Relaxed structures from a DFT study of Ge on Al's site in AlN (P63mc)

They can include metastable forms, forms that only their symmetry keeps from distorting, and reference structures, such as a clean host or a free molecule. Many lattices were held, and may come from another functional.

A supercell with the defect (35 Al, 1 Ge and 36 N atoms, charge -1), relaxed in r2SCAN:
72
Lattice="9.3154 0 0 4.6577 8.0673 0 0 0 9.952" pbc="T T T"
Al 4.658 4.482 0.013
Al 9.316 7.171 0.009
Ge 9.314 1.794 0.059
N 3.087 1.781 1.892
N 6.225 1.781 1.892
N 4.656 4.48 1.906
N 7.777 4.47 1.892
N 10.849 4.47 1.892
N 6.208 7.188 1.892
N 9.313 7.169 1.904
N 12.418 7.188 1.892
Al 4.658 0.9 2.483
Al 3.093 3.578 2.483
Al 6.223 3.578 2.483
Al 4.658 6.289 2.483
Al 7.76 6.273 2.483
Al 10.871 6.273 2.483
Al 1.569 0.887 2.606
Al 7.747 0.887 2.605
Al 9.316 3.603 2.605
N 9.314 1.79 2.764
N 4.66 0.901 4.376
N 3.109 3.588 4.382
N 6.212 3.588 4.382
N 4.661 6.276 4.382
N 7.764 6.276 4.376
N 10.872 6.276 4.375
N 1.667 0.834 4.506
N 7.653 0.834 4.506
N 9.318 3.717 4.506
Al 9.316 1.793 4.742
Al 3.138 1.796 5.004
Al 6.178 1.796 5.003
Al 4.658 4.482 4.973
Al 7.744 4.508 5.003
Al 10.887 4.509 5.003
Al 6.224 7.141 5.003
Al 12.408 7.142 5.003
Al 9.316 7.171 4.968
N 9.313 1.791 6.763
N 3.132 1.812 6.883
N 6.178 1.811 6.882
N 4.655 4.48 6.878
N 7.728 4.495 6.882
N 10.898 4.495 6.882
N 6.205 7.133 6.883
N 12.422 7.133 6.882
N 9.313 7.169 6.877
Al 1.544 0.901 7.348
Al 7.771 0.901 7.348
Al 9.315 3.575 7.348
Al 4.658 0.897 7.483
Al 3.111 3.589 7.476
Al 6.204 3.589 7.476
Al 4.658 6.267 7.476
Al 7.762 6.274 7.483
Al 10.869 6.274 7.483
N 1.613 0.865 9.226
N 7.706 0.864 9.225
N 9.318 3.656 9.225
N 4.66 0.897 9.379
N 3.109 3.589 9.375
N 6.212 3.588 9.375
N 4.66 6.275 9.375
N 7.767 6.278 9.379
N 10.869 6.278 9.379
Al 3.09 1.784 9.938
Al 6.225 1.784 9.938
Al 7.779 4.474 9.938
Al 10.853 4.474 9.938
Al 6.211 7.189 9.938
Al 12.42 7.189 9.938

A supercell with the defect (95 Al, 1 Ge and 96 N atoms, charge -1), relaxed in r2SCAN:
192
Lattice="12.4205 0 0 6.2102 10.7565 0 0 0 14.928" pbc="T T T"
Al 3.095 1.786 -0.001
Al 6.21 1.792 0.005
Al 9.326 1.786 -0.001
Al 4.651 4.478 0.006
Al 7.769 4.478 0.006
Al 10.879 4.476 0
Al 13.962 4.476 -0.001
Al 6.21 7.178 0.006
Al 9.316 7.171 0.005
Al 12.421 7.168 0.005
Al 15.525 7.171 0.005
Al 7.763 9.872 0
Al 10.865 9.862 0.005
Al 13.976 9.862 0.005
Al 17.077 9.872 -0.001
Ge 12.42 1.792 0.086
N 3.088 1.783 1.904
N 6.21 1.793 1.902
N 9.332 1.783 1.904
N 4.65 4.477 1.906
N 7.77 4.477 1.906
N 10.884 4.472 1.905
N 13.956 4.472 1.905
N 6.21 7.179 1.906
N 9.315 7.17 1.902
N 12.42 7.17 1.906
N 15.526 7.17 1.902
N 7.762 9.879 1.905
N 10.867 9.86 1.905
N 13.974 9.86 1.905
N 17.078 9.879 1.904
Al 4.653 0.899 2.495
Al 7.767 0.899 2.495
Al 3.089 3.576 2.501
Al 6.21 3.585 2.492
Al 9.332 3.576 2.501
Al 4.657 6.275 2.492
Al 7.764 6.275 2.492
Al 10.868 6.269 2.495
Al 13.973 6.27 2.495
Al 6.21 8.983 2.501
Al 9.311 8.966 2.495
Al 12.421 8.964 2.495
Al 15.53 8.966 2.495
Al 1.569 0.887 2.623
Al 10.853 0.888 2.622
Al 12.421 3.604 2.623
N 12.421 1.793 2.783
N 4.676 0.899 4.393
N 7.745 0.899 4.393
N 3.106 3.586 4.404
N 6.211 3.588 4.391
N 9.316 3.586 4.404
N 4.66 6.274 4.391
N 7.762 6.274 4.391
N 10.857 6.29 4.393
N 13.984 6.29 4.393
N 9.323 8.947 4.393
N 15.519 8.947 4.393
N 6.211 8.965 4.404
N 12.421 8.964 4.392
N 1.67 0.83 4.524
N 10.752 0.83 4.523
N 12.421 3.721 4.524
Al 12.421 1.793 4.768
Al 3.14 1.793 5.026
Al 6.21 1.794 4.983
Al 9.28 1.792 5.026
Al 4.66 4.483 4.981
Al 7.761 4.483 4.981
Al 10.851 4.512 5.026
Al 13.991 4.512 5.026
Al 6.21 7.169 4.981
Al 9.314 7.17 4.983
Al 12.42 7.169 4.978
Al 15.527 7.17 4.983
Al 7.781 9.83 5.026
Al 17.06 9.83 5.026
Al 10.866 9.861 4.978
Al 13.975 9.861 4.978
N 12.42 1.792 6.819
N 3.131 1.805 6.913
N 6.21 1.794 6.883
N 9.289 1.805 6.913
N 4.665 4.486 6.879
N 7.755 4.486 6.879
N 10.844 4.497 6.913
N 13.997 4.497 6.913
N 6.21 7.162 6.879
N 9.313 7.17 6.883
N 12.42 7.171 6.88
N 15.527 7.17 6.883
N 7.764 9.831 6.913
N 17.076 9.831 6.913
N 10.868 9.859 6.88
N 13.972 9.859 6.88
Al 1.541 0.903 7.412
Al 10.88 0.903 7.412
Al 12.421 3.572 7.412
Al 4.666 0.894 7.479
Al 7.755 0.894 7.479
Al 3.118 3.593 7.48
Al 6.21 3.586 7.472
Al 9.303 3.593 7.48
Al 4.658 6.274 7.472
Al 7.762 6.274 7.472
Al 10.867 6.283 7.479
Al 13.975 6.283 7.479
Al 6.21 8.949 7.48
Al 9.322 8.958 7.479
Al 12.42 8.964 7.468
Al 15.519 8.958 7.479
N 1.557 0.894 9.333
N 10.864 0.894 9.333
N 12.421 3.591 9.333
N 4.668 0.891 9.371
N 7.754 0.891 9.371
N 3.117 3.593 9.367
N 6.211 3.586 9.372
N 9.305 3.593 9.367
N 4.658 6.275 9.372
N 7.763 6.275 9.372
N 10.869 6.286 9.371
N 13.973 6.286 9.371
N 6.211 8.951 9.367
N 9.326 8.959 9.371
N 12.421 8.964 9.369
N 15.516 8.959 9.371
Al 3.107 1.793 9.926
Al 9.313 1.793 9.926
Al 12.421 1.793 9.9
Al 10.867 4.483 9.926
Al 13.974 4.483 9.926
Al 7.764 9.858 9.926
Al 17.078 9.858 9.926
Al 6.21 1.792 9.964
Al 4.66 4.483 9.964
Al 7.761 4.483 9.964
Al 6.21 7.169 9.964
Al 9.316 7.171 9.964
Al 12.421 7.174 9.962
Al 15.525 7.171 9.964
Al 10.87 9.859 9.963
Al 13.971 9.859 9.963
N 3.115 1.8 11.818
N 9.304 1.8 11.818
N 12.42 1.792 11.793
N 10.856 4.487 11.818
N 13.984 4.487 11.818
N 7.762 9.847 11.818
N 17.078 9.846 11.818
N 6.21 1.793 11.861
N 4.66 4.483 11.861
N 7.76 4.483 11.861
N 6.21 7.167 11.861
N 9.314 7.17 11.861
N 12.42 7.171 11.86
N 15.526 7.17 11.861
N 10.868 9.859 11.86
N 13.972 9.859 11.86
Al 1.557 0.894 12.369
Al 4.651 0.9 12.443
Al 7.769 0.9 12.443
Al 10.863 0.893 12.368
Al 3.1 3.583 12.429
Al 9.32 3.583 12.429
Al 12.421 3.591 12.369
Al 10.868 6.268 12.443
Al 13.973 6.267 12.443
Al 6.21 8.969 12.429
Al 9.309 8.967 12.443
Al 15.532 8.968 12.443
Al 6.21 3.586 12.45
Al 4.658 6.275 12.45
Al 7.763 6.275 12.45
Al 12.421 8.964 12.451
N 1.617 0.86 14.225
N 10.804 0.86 14.224
N 12.421 3.659 14.225
N 4.66 0.899 14.343
N 7.761 0.899 14.343
N 3.1 3.583 14.336
N 6.211 3.588 14.348
N 9.321 3.583 14.336
N 4.66 6.274 14.348
N 7.762 6.274 14.348
N 10.865 6.276 14.344
N 13.977 6.276 14.344
N 6.211 8.97 14.336
N 9.315 8.961 14.344
N 12.421 8.964 14.349
N 15.527 8.961 14.343

A supercell with the defect (35 Al, 1 Ge and 36 N atoms, charge -1), relaxed in HSE06 with r2SCAN's correction to the forces for the k-mesh:
72
Lattice="9.3133 0 0 4.6567 8.0656 0 0 0 9.9491" pbc="T T T"
Al 4.657 4.481 0.013
Al 9.314 7.17 0.009
Ge 9.312 1.793 0.058
N 3.085 1.78 1.891
N 6.223 1.781 1.891
N 4.654 4.479 1.906
N 7.776 4.469 1.891
N 10.846 4.469 1.891
N 6.207 7.186 1.891
N 9.311 7.167 1.903
N 12.415 7.187 1.891
Al 4.657 0.9 2.481
Al 3.092 3.577 2.482
Al 6.222 3.577 2.482
Al 4.657 6.288 2.482
Al 7.758 6.271 2.481
Al 10.869 6.271 2.481
Al 1.567 0.888 2.605
Al 7.747 0.888 2.604
Al 9.313 3.601 2.604
N 9.312 1.79 2.772
N 4.659 0.901 4.374
N 3.108 3.588 4.38
N 6.211 3.587 4.38
N 4.66 6.275 4.38
N 7.762 6.274 4.374
N 10.87 6.275 4.374
N 1.668 0.833 4.507
N 7.651 0.833 4.506
N 9.316 3.718 4.506
Al 9.314 1.793 4.744
Al 3.137 1.796 5.002
Al 6.177 1.796 5.001
Al 4.657 4.481 4.97
Al 7.743 4.508 5.001
Al 10.885 4.508 5.001
Al 6.223 7.14 5.002
Al 12.405 7.14 5.001
Al 9.314 7.17 4.965
N 9.311 1.79 6.761
N 3.132 1.811 6.881
N 6.177 1.811 6.881
N 4.654 4.479 6.875
N 7.726 4.494 6.881
N 10.896 4.494 6.881
N 6.204 7.131 6.881
N 12.419 7.131 6.881
N 9.311 7.167 6.875
Al 1.543 0.902 7.345
Al 7.77 0.901 7.344
Al 9.313 3.574 7.344
Al 4.656 0.897 7.481
Al 3.111 3.589 7.474
Al 6.202 3.588 7.474
Al 4.657 6.265 7.474
Al 7.76 6.273 7.48
Al 10.866 6.273 7.48
N 1.604 0.87 9.224
N 7.713 0.869 9.223
N 9.316 3.645 9.223
N 4.659 0.896 9.376
N 3.108 3.588 9.373
N 6.21 3.588 9.373
N 4.659 6.274 9.373
N 7.765 6.277 9.376
N 10.866 6.277 9.376
Al 3.088 1.783 9.935
Al 6.225 1.783 9.934
Al 7.778 4.472 9.935
Al 10.849 4.472 9.934
Al 6.209 7.189 9.935
Al 12.418 7.188 9.934

A supercell with the defect (35 Al, 1 Ge and 36 N atoms, charge -1), relaxed in PBEsol with r2SCAN's correction to the forces for the k-mesh:
72
Lattice="9.3391 0 0 4.6695 8.0879 0 0 0 9.9644" pbc="T T T"
Al 4.67 4.494 0.012
Al 9.339 7.19 0.008
Ge 9.34 1.799 0.081
N 3.095 1.785 1.894
N 6.239 1.786 1.894
N 4.667 4.491 1.91
N 7.796 4.482 1.894
N 10.877 4.482 1.894
N 6.224 7.205 1.895
N 9.336 7.187 1.907
N 12.449 7.205 1.894
Al 4.669 0.902 2.483
Al 3.101 3.587 2.484
Al 6.238 3.587 2.484
Al 4.669 6.304 2.484
Al 7.779 6.288 2.483
Al 10.898 6.288 2.483
Al 1.576 0.887 2.606
Al 7.762 0.887 2.605
Al 9.339 3.617 2.605
N 9.337 1.794 2.756
N 4.672 0.903 4.38
N 3.117 3.598 4.386
N 6.228 3.597 4.386
N 4.673 6.292 4.386
N 7.784 6.292 4.38
N 10.9 6.292 4.38
N 1.669 0.838 4.512
N 7.676 0.838 4.512
N 9.342 3.723 4.512
Al 9.34 1.798 4.756
Al 3.147 1.803 5.009
Al 6.193 1.802 5.009
Al 4.67 4.494 4.978
Al 7.762 4.52 5.008
Al 10.917 4.52 5.008
Al 6.239 7.159 5.009
Al 9.339 7.19 4.972
Al 12.44 7.159 5.009
N 9.336 1.795 6.77
N 3.14 1.817 6.893
N 6.194 1.816 6.893
N 4.667 4.491 6.886
N 7.746 4.506 6.892
N 10.926 4.506 6.892
N 6.22 7.15 6.892
N 9.336 7.187 6.886
N 12.453 7.15 6.892
Al 1.547 0.904 7.357
Al 7.791 0.903 7.357
Al 9.339 3.584 7.357
Al 4.669 0.899 7.493
Al 3.12 3.599 7.486
Al 6.219 3.598 7.486
Al 4.669 6.282 7.486
Al 7.782 6.29 7.493
Al 10.896 6.29 7.493
N 1.621 0.866 9.239
N 7.725 0.866 9.24
N 9.342 3.669 9.238
N 4.673 0.899 9.392
N 3.118 3.598 9.389
N 6.227 3.598 9.389
N 4.672 6.291 9.389
N 7.787 6.294 9.393
N 10.897 6.294 9.392
Al 3.099 1.788 9.949
Al 6.241 1.788 9.949
Al 7.799 4.486 9.949
Al 10.88 4.486 9.948
Al 6.227 7.208 9.949
Al 12.452 7.207 9.949
